Computed properties of BAlSbAs (Pc)

This crystal was derived from GaAlSb2 (P3m1; itself made from GaSb by substitution) by replacing Ga by B, then making a 2 + 2 superlattice of Sb and As (11-20) planes.

The DFT code relaxed the cell in PBEsol, with the DFT code's soft PAW datasets, plane waves to 420 eV, Gaussian smearing of 0.1 eV. A copy was also relaxed with the machine-learned potential PET-OMat-S.

Computing times, on virtual CPUs of a shared Intel Xeon (Granite Rapids) server
Method | k-points | One run
PBEsol | 4×4×4 | 2.1 min on 2 CPUs
PET-OMat-S | n/a | under 1 s on 1 CPU
One run is the wall time to compute the 16-atom cell from scratch, at fixed geometry with those k-points, plus any analysis of its bands, orbitals and charges, which differs between methods.

Method | Formation energy (eV/atom) | Volume per atom (Å³) | Bulk modulus (GPa)
PBEsol | 0.195 | 20.41 | n/a
PET-OMat-S | 0.181 | 21.21 | 68

It has no band gap in PBEsol.

At 0 K, PBEsol finds no imaginary vibration at the zone centre. In PBEsol it is unstable against its elements.

{"space_group": "Pc (No. 7)", "abc_angstrom": [6.493, 7.649, 6.575], "angles": [90, 90.06, 90], "sites": [["Al", "2a", 0.9807, 0.6188, 0.3218], ["Al", "2a", 0.0085, 0.1571, 0.3523], ["B", "2a", 0.4858, 0.6081, 0.0098], ["B", "2a", 0.5065, 0.1411, 0.9825], ["As", "2a", 0.163, 0.5988, 0.0098], ["Sb", "2a", 0.1573, 0.1238, 0.9961], ["As", "2a", 0.5951, 0.6167, 0.3299], ["Sb", "2a", 0.6034, 0.1331, 0.3311]]}